Relaxed structures: KLaMg2O4

In KLaMg2O4, a fraction x of the K atoms was replaced by Rb. Every composition used one cell of 16 atoms with 2 of these sites, and the atoms and the lattice relaxed.

RbLaMg2O4 (P4/mmm), relaxed in PBEsol (VASP):
{"group": "P4/mmm", "cell": {"a": 4.046, "c": 7.443}, "sites": [["La", "1c", 0.5, 0.5, 0], ["Mg", "2g", 0, 0, 0.2233], ["O", "4i", 0, 0.5, 0.2025], ["Rb", "1d", 0.5, 0.5, 0.5]]}
